Relaxed structures: Al7P4As3

One point defect at a time was put into Al7P4As3: Al vacancy (site 1 of 7); As-on-Al antisite (site 2 of 7); Al vacancy (site 4 of 7). The perfect cell has 42 atoms. Its lattice was held, and the atoms relaxed.

Al7P4As3 (Cm), relaxed in HSE06:
{"group": "Cm", "cell": {"a": 17.139, "b": 3.934, "c": 9.633, "beta": 111.99}, "sites": [["Al", "2a", 0.0019, 0, 0.996], ["Al", "2a", 0.0713, 0.5, 0.7134], ["Al", "2a", 0.1475, 0, 0.4361], ["Al", "2a", 0.2097, 0.5, 0.1453], ["Al", "2a", 0.2818, 0, 0.8541], ["Al", "2a", 0.358, 0.5, 0.5644], ["Al", "2a", 0.4298, 0, 0.2907], ["As", "2a", 0.0031, 0, 0.2512], ["As", "2a", 0.2842, 0, 0.1099], ["As", "2a", 0.356, 0.5, 0.8172], ["P", "2a", 0.0709, 0.5, 0.9609], ["P", "2a", 0.141, 0, 0.6784], ["P", "2a", 0.2152, 0.5, 0.3959], ["P", "2a", 0.4297, 0, 0.5364]]}

A neutral Al vacancy (site 1 of 7) in Al7P4As3 (Cm), 42-atom cell, spin-polarized, relaxed in HSE06:
41
Lattice="-3.6077 0 8.9319 8.5697 -5.9004 0.0005 8.5697 5.9004 0.0005" pbc="T T T"
Al 8.549 -1.951 0.03
Al 8.549 1.951 0.03
P 7.213 0 0.336
P 7.186 -3.857 0.36
P 7.186 3.857 0.36
Al 3.195 -1.947 1.285
Al 11.799 0 1.331
Al 3.195 1.947 1.285
As 1.738 0 1.536
As 10.391 -1.967 1.637
As 10.391 1.967 1.637
Al 6.313 0 2.55
Al 6.32 -3.939 2.576
Al 6.32 3.939 2.576
P 4.985 -1.961 2.859
P 13.576 0 2.911
P 4.985 1.961 2.859
Al 0.832 0 3.833
Al 9.432 -1.968 3.891
Al 9.432 1.968 3.891
P 8.106 0 4.133
P 8.095 -3.934 4.161
P 8.095 3.934 4.161
Al 4.008 -1.963 5.029
Al 4.008 1.963 5.029
Al 12.596 0 5.095
P 2.689 0 5.348
P 11.279 -1.966 5.388
P 11.279 1.966 5.388
Al 7.223 0 6.331
Al 7.204 -3.946 6.369
Al 7.204 3.946 6.369
As 5.82 -1.961 6.679
As 5.82 1.961 6.679
As 14.371 0 6.814
Al 10.481 -1.945 7.62
Al 1.9 0 7.607
Al 10.481 1.945 7.62
As 0.511 -1.975 7.951
As 9.059 0 7.963
As 0.511 1.975 7.951

A neutral Al vacancy (site 1 of 7) in Al7P4As3 (Cm), 42-atom cell, spin-polarized, relaxed in PBEsol (doubtful):
41
Lattice="-3.6032 0 8.9217 8.5593 -5.8949 0.0007 8.5593 5.8949 0.0007" pbc="T T T"
Al 8.51 -1.986 0.039
Al 8.51 1.986 0.039
P 7.203 0 0.322
P 7.304 -3.986 0.359
P 7.304 3.986 0.359
Al 3.146 -1.916 1.264
Al 3.146 1.916 1.264
As 1.568 0 1.372
Al 11.803 0 1.357
As 10.372 -1.963 1.641
As 10.372 1.963 1.641
Al 6.317 -3.922 2.511
Al 6.294 0 2.534
Al 6.317 3.922 2.511
P 4.948 -1.948 2.832
P 4.948 1.948 2.832
P 13.585 0 2.937
Al 0.807 0 3.764
Al 9.427 -1.965 3.907
Al 9.427 1.965 3.907
P 8.07 -3.927 4.141
P 8.091 0 4.13
P 8.07 3.927 4.141
Al 4 -1.96 5.016
Al 4 1.96 5.016
Al 12.641 0 5.147
P 2.664 0 5.304
P 11.282 -1.956 5.41
P 11.282 1.956 5.41
Al 7.221 0 6.337
Al 7.173 -3.981 6.353
Al 7.173 3.981 6.353
As 5.811 -1.965 6.675
As 5.811 1.965 6.675
As -2.792 0 7.016
Al 1.897 0 7.579
Al 10.538 -1.938 7.67
Al 10.538 1.938 7.67
As 0.506 -1.98 7.934
As 0.506 1.98 7.934
As 9.065 0 7.973

A neutral Al vacancy (site 1 of 7) in Al7P4As3 (Cm), 42-atom cell, spin-polarized, relaxed in r2SCAN:
41
Lattice="-3.6094 0 8.9327 8.5724 -5.9001 0.0001 8.5724 5.9001 0.0001" pbc="T T T"
Al 8.547 -1.958 0.03
Al 8.547 1.958 0.03
P 7.214 0 0.336
P 7.192 -3.865 0.358
P 7.192 3.865 0.358
Al 3.192 -1.949 1.287
Al 11.8 0 1.327
Al 3.192 1.949 1.287
As 1.744 0 1.546
As 10.392 -1.966 1.633
As 10.392 1.966 1.633
Al 6.324 -3.939 2.568
Al 6.314 0 2.551
Al 6.324 3.939 2.568
P 4.985 -1.962 2.862
P 13.579 0 2.906
P 4.985 1.962 2.862
Al 0.836 0 3.833
Al 9.438 -1.967 3.888
Al 9.438 1.967 3.888
P 8.108 0 4.134
P 8.099 -3.933 4.158
P 8.099 3.933 4.158
Al 4.011 -1.964 5.034
Al 4.011 1.964 5.034
Al 12.602 0 5.092
P 11.281 -1.965 5.391
P 2.691 0 5.354
P 11.281 1.965 5.391
Al 7.224 0 6.333
Al 7.207 -3.942 6.367
Al 7.207 3.942 6.367
As 5.823 -1.96 6.683
As 5.823 1.96 6.683
As 14.384 0 6.793
Al 10.484 -1.944 7.626
Al 1.894 0 7.612
Al 10.484 1.944 7.626
As 0.507 -1.976 7.954
As 9.06 0 7.963
As 0.507 1.976 7.954

A neutral As-on-Al antisite (site 2 of 7) in Al7P4As3 (Cm), 42-atom cell, relaxed in HSE06:
42
Lattice="-3.6077 0 8.9319 8.5697 -5.9004 0.0005 8.5697 5.9004 0.0005" pbc="T T T"
Al 8.489 -1.967 0.016
Al 17.089 -0.005 0.045
Al 8.519 1.972 0.044
P 7.206 -3.94 0.344
P 7.206 0.006 0.344
P 7.216 3.934 0.376
Al 3.218 -1.967 1.297
Al 11.785 0.016 1.295
Al 3.215 1.951 1.295
As 10.389 -1.967 1.557
As 1.808 -0.005 1.632
As 10.378 1.972 1.633
Al 6.286 -3.95 2.541
Al 6.286 0.016 2.541
Al 6.313 3.934 2.576
P 4.994 -1.967 2.867
P 13.545 -0.01 2.865
P 4.975 1.977 2.865
As 9.422 -1.967 3.917
Al 0.867 -0.027 3.888
Al 9.436 1.994 3.889
P 8.023 -4.062 4.137
P 8.023 0.129 4.137
P 8.102 3.934 4.151
Al 4.011 -1.967 5.032
Al 12.609 0.021 5.045
Al 4.039 1.945 5.045
P 2.708 -0.002 5.391
P 11.277 1.969 5.391
P 11.404 -1.967 5.468
Al 7.214 -3.942 6.346
Al 7.214 0.008 6.346
Al 7.215 3.934 6.342
As 5.821 -1.967 6.682
As 14.395 0.003 6.711
As 5.825 1.964 6.71
Al 1.893 0 7.624
Al 10.463 1.966 7.624
Al 10.486 -1.967 7.652
As 0.493 -1.967 7.948
As 9.068 -0.007 7.944
As 0.499 1.974 7.943

A neutral As-on-Al antisite (site 2 of 7) in Al7P4As3 (Cm), 42-atom cell, relaxed in PBEsol:
42
Lattice="-3.6032 0 8.9217 8.5593 -5.8949 0.0007 8.5593 5.8949 0.0007" pbc="T T T"
Al 8.479 -1.965 0.017
Al 17.067 -0.005 0.047
Al 8.508 1.97 0.047
P 7.198 -3.936 0.346
P 7.198 0.006 0.346
P 7.207 3.93 0.378
Al 3.214 -1.965 1.295
Al 11.775 0.017 1.292
Al 3.215 1.948 1.291
As 10.385 -1.965 1.543
As 1.807 -0.005 1.632
As 10.366 1.97 1.633
Al 6.281 -3.944 2.54
Al 6.281 0.014 2.54
Al 6.306 3.93 2.574
P 4.989 -1.965 2.861
P 13.533 -0.008 2.864
P 4.974 1.973 2.863
As 9.41 -1.965 3.907
Al 0.866 -0.024 3.887
Al 9.425 1.989 3.887
P 8.017 -4.049 4.137
P 8.017 0.119 4.137
P 8.093 3.93 4.146
Al 4.006 -1.965 5.022
Al 12.588 0.021 5.036
Al 4.029 1.944 5.035
P 2.705 -0.004 5.384
P 11.265 1.969 5.385
P 11.379 -1.965 5.458
Al 7.202 -3.936 6.344
Al 7.202 0.006 6.344
Al 7.203 3.93 6.335
As 5.809 -1.965 6.675
As 14.371 0.002 6.703
As 5.812 1.963 6.702
Al 10.472 -1.965 7.644
Al 1.894 -0.001 7.615
Al 10.453 1.966 7.616
As 0.491 -1.965 7.937
As 9.059 -0.005 7.933
As 0.5 1.969 7.933

A neutral As-on-Al antisite (site 2 of 7) in Al7P4As3 (Cm), 42-atom cell, relaxed in r2SCAN:
42
Lattice="-3.6094 0 8.9327 8.5724 -5.9001 0.0001 8.5724 5.9001 0.0001" pbc="T T T"
Al 8.494 -1.967 0.012
Al 17.095 -0.005 0.043
Al 8.523 1.971 0.043
P 7.208 -3.939 0.343
P 7.208 0.005 0.343
P 7.218 3.933 0.376
Al 3.215 -1.967 1.296
Al 11.788 0.017 1.292
Al 3.216 1.95 1.292
As 10.399 -1.967 1.539
As 1.809 -0.004 1.631
As 10.381 1.971 1.631
Al 6.289 -3.949 2.541
Al 6.289 0.016 2.541
Al 6.314 3.933 2.576
P 4.993 -1.967 2.865
P 13.547 -0.009 2.866
P 4.975 1.976 2.866
As 9.427 -1.967 3.91
Al 0.869 -0.026 3.886
Al 9.441 1.993 3.887
P 8.022 -4.064 4.141
P 8.022 0.13 4.141
P 8.105 3.933 4.152
Al 4.015 -1.967 5.032
Al 12.613 0.021 5.048
Al 4.041 1.946 5.048
P 2.709 -0.003 5.392
P 11.281 1.969 5.392
P 11.408 -1.967 5.475
Al 7.217 3.933 6.345
Al 7.215 -3.941 6.351
Al 7.215 0.008 6.351
As 5.823 -1.967 6.68
As 14.4 0.002 6.712
As 5.827 1.965 6.712
Al 1.891 -0.001 7.625
Al 10.463 1.967 7.625
Al 10.483 -1.967 7.655
As 9.071 -0.005 7.944
As 0.498 1.972 7.944
As 0.491 -1.967 7.95

A neutral Al vacancy (site 4 of 7) in Al7P4As3 (Cm), 42-atom cell, spin-polarized, relaxed in HSE06:
41
Lattice="-3.6077 0 8.9319 8.5697 -5.9004 0.0005 8.5697 5.9004 0.0005" pbc="T T T"
Al 8.521 -1.967 0.029
Al 8.521 -5.882 0.059
Al 8.521 1.948 0.059
P 7.248 3.934 0.272
P 7.208 -3.924 0.35
P 7.208 -0.009 0.35
Al 3.216 -1.967 1.307
Al 11.799 -0.021 1.299
Al 3.229 1.988 1.299
As 10.371 -1.967 1.627
As 1.821 0.009 1.638
As 10.391 1.958 1.638
Al 6.319 -3.94 2.561
Al 6.319 0.007 2.561
P 4.993 -1.967 2.872
P 13.54 0.037 2.88
P 4.97 1.93 2.879
Al 9.431 -1.967 3.887
Al 0.863 0.013 3.887
Al 9.433 1.954 3.888
P 8.102 -3.93 4.141
P 8.102 -0.004 4.141
P 8.162 3.934 4.206
Al 4.003 -1.967 5.033
Al 12.58 -0.012 5.037
Al 4.01 1.979 5.036
P 11.266 -1.967 5.389
P 2.705 0.002 5.398
P 11.275 1.965 5.398
Al 7.21 -3.933 6.333
Al 7.21 -0.001 6.333
Al 7.185 3.934 6.346
As 5.811 -1.967 6.683
As 14.373 0.004 6.701
As 5.804 1.963 6.7
Al 10.453 -1.967 7.625
Al 1.889 0.003 7.632
Al 10.459 1.964 7.633
As 0.485 -1.967 7.946
As 9.053 -0.001 7.944
As 0.483 1.968 7.944

A neutral Al vacancy (site 4 of 7) in Al7P4As3 (Cm), 42-atom cell, spin-polarized, relaxed in PBEsol (doubtful):
41
Lattice="-3.6032 0 8.9217 8.5593 -5.8949 0.0007 8.5593 5.8949 0.0007" pbc="T T T"
Al 8.515 -1.965 0.042
Al 17.048 -0.003 0.074
Al 8.489 1.968 0.073
P 7.197 -3.92 0.355
P 7.197 -0.01 0.355
P 7.196 3.93 0.392
Al 3.213 -1.965 1.295
Al 11.836 -0.017 1.342
Al 3.277 1.982 1.341
As 10.375 -1.965 1.639
As 1.818 0.012 1.638
As 10.377 1.953 1.639
Al 6.289 -3.963 2.566
Al 6.289 0.033 2.566
P 4.987 -1.965 2.863
P 13.623 -0.06 2.861
P 5.064 2.025 2.86
Al 9.417 -1.965 3.9
Al 0.829 -0.019 3.883
Al 9.388 1.984 3.884
P 8.087 -3.93 4.138
P 8.087 0 4.138
P 8.049 3.93 4.096
Al 3.988 -1.965 5.018
Al 12.576 -0.009 4.975
Al 4.017 1.974 4.974
P 11.265 -1.965 5.388
P 2.693 0.001 5.377
P 11.253 1.964 5.378
Al 7.197 -3.935 6.334
Al 7.197 0.005 6.334
Al 7.178 3.93 6.284
As 5.798 -1.965 6.679
As 14.336 -0.004 6.693
As 5.777 1.969 6.692
Al 10.474 -1.965 7.645
Al 1.892 0.007 7.616
Al 10.451 1.958 7.617
As 0.477 -1.965 7.917
As 9.042 -0.005 7.947
As 0.483 1.97 7.946

A neutral Al vacancy (site 4 of 7) in Al7P4As3 (Cm), 42-atom cell, spin-polarized, relaxed in r2SCAN:
41
Lattice="-3.6094 0 8.9327 8.5724 -5.9001 0.0001 8.5724 5.9001 0.0001" pbc="T T T"
Al 8.525 -1.967 0.027
Al 17.094 0.014 0.056
Al 8.521 1.953 0.056
P 7.211 -3.925 0.348
P 7.211 -0.009 0.348
P 7.248 3.933 0.277
Al 3.212 -1.967 1.306
Al 11.802 -0.021 1.299
Al 3.23 1.988 1.299
As 10.374 -1.967 1.624
As 1.819 0.008 1.636
As 10.392 1.958 1.636
Al 6.32 -3.942 2.56
Al 6.32 0.009 2.56
P 4.992 -1.967 2.871
P 13.54 0.042 2.879
P 4.968 1.925 2.879
Al 9.436 -1.967 3.885
Al 0.862 0.008 3.886
Al 9.434 1.959 3.886
P 8.107 -3.93 4.141
P 8.107 -0.004 4.141
P 8.162 3.933 4.201
Al 4.006 -1.967 5.036
Al 12.587 -0.012 5.037
Al 4.015 1.978 5.037
P 11.271 -1.967 5.39
P 2.706 0.002 5.4
P 11.278 1.965 5.4
Al 7.213 -3.933 6.335
Al 7.213 -0.001 6.335
Al 7.189 3.933 6.34
As 5.816 -1.967 6.684
As 14.381 0.004 6.7
As 5.809 1.963 6.7
Al 10.457 -1.967 7.63
Al 1.886 0.004 7.635
Al 10.458 1.963 7.635
As 0.484 -1.967 7.947
As 9.055 -0.002 7.946
As 0.482 1.968 7.946
